Relaxed structures: Zn2SnSiAs4

In Zn2SnSiAs4, a fraction x of the As atoms was replaced by P. Every composition used one cell of 8 atoms with 4 of these sites, and the atoms and the lattice relaxed.

Zn2SnSiAs4 (I-4), relaxed in r2SCAN+D3(BJ)-ATM:
{"group": "I-4", "cell": {"a": 5.709, "c": 11.311}, "sites": [["As", "8g", 0.2298, 0.245, 0.1328], ["Si", "2c", 0, 0.5, 0.25], ["Sn", "2b", 0, 0, 0.5], ["Zn", "2a", 0, 0, 0], ["Zn", "2d", 0, 0.5, 0.75]]}

Zn2SnSiAs3P (P1), relaxed in PBEsol:
8
Lattice="-2.8267 2.8362 5.607 2.841 -2.8158 5.6039 2.8192 2.8083 -5.5966" pbc="T T T"
As 4.271 1.289 -1.482
Sn 2.795 2.842 0.001
Zn 0.036 5.59 -0.046
As 1.28 1.355 1.496
Zn 2.871 0.064 2.846
Si -0.042 2.801 2.828
P -1.422 1.532 4.116
As 1.528 1.476 7.103

Zn2SnSiAs2P2 (P1), relaxed in PBEsol:
8
Lattice="-2.8152 2.7981 5.5504 2.7819 -2.8009 5.535 2.8146 2.8003 -5.5518" pbc="T T T"
P 4.224 1.298 -1.491
Zn 5.501 0.008 -0.016
As 1.29 1.357 1.473
Zn 2.814 -0.097 2.764
Si 0.007 2.866 2.77
As -1.456 1.531 4.072
Sn 0.036 0.005 5.542
P 1.507 1.422 7.013

Zn2SnSiAs2P2 (P1), relaxed in r2SCAN:
8
Lattice="-2.8268 2.8107 5.5664 2.7946 -2.8124 5.5511 2.8262 2.8119 -5.5673" pbc="T T T"
P 4.23 1.301 -1.494
Zn 5.53 0.006 -0.016
As 1.294 1.38 1.475
Zn 2.823 -0.092 2.772
Si 0.005 2.877 2.778
As -1.445 1.536 4.085
Sn 0.038 0.004 5.558
P 1.513 1.417 7.034

Zn2SnSiAs2P2 (P1), relaxed in r2SCAN+D3(BJ)-ATM:
8
Lattice="-2.8153 2.7994 5.5449 2.7836 -2.8013 5.5299 2.8148 2.8008 -5.5458" pbc="T T T"
P 4.215 1.296 -1.489
Zn 5.508 0.006 -0.015
As 1.289 1.372 1.47
Zn 2.812 -0.091 2.762
Si 0.005 2.865 2.768
As -1.442 1.53 4.069
Sn 0.037 0.004 5.537
P 1.507 1.413 7.007

Zn2SnSiAsP3 (P1), relaxed in PBEsol:
8
Lattice="-2.7851 2.7783 5.4975 2.7691 -2.7621 5.4813 2.7774 2.7544 -5.4893" pbc="T T T"
P 4.173 1.274 -1.468
As 1.259 1.328 1.465
Zn 2.827 -0.034 2.779
Si -0.033 2.811 2.768
P -1.408 1.519 4.033
Zn 2.711 2.728 5.435
Sn 0.015 0.037 5.482
P 1.494 1.427 6.954

Zn2SnSiAsP3 (P1), relaxed in r2SCAN:
8
Lattice="-2.7967 2.7908 5.5141 2.7812 -2.7749 5.4983 2.7903 2.7685 -5.5061" pbc="T T T"
P 4.179 1.278 -1.471
As 1.266 1.353 1.467
Zn 2.835 -0.033 2.784
Si -0.033 2.823 2.777
P -1.401 1.525 4.046
Sn 0.016 0.036 5.497
Zn 2.728 2.743 5.456
P 1.501 1.42 6.975

Zn2SnSiP4 (I-4), relaxed in r2SCAN+D3(BJ)-ATM:
{"group": "I-4", "cell": {"a": 5.49, "c": 10.863}, "sites": [["P", "8g", 0.2285, 0.2477, 0.1333], ["Si", "2c", 0, 0.5, 0.25], ["Sn", "2b", 0, 0, 0.5], ["Zn", "2a", 0, 0, 0], ["Zn", "2d", 0, 0.5, 0.75]]}
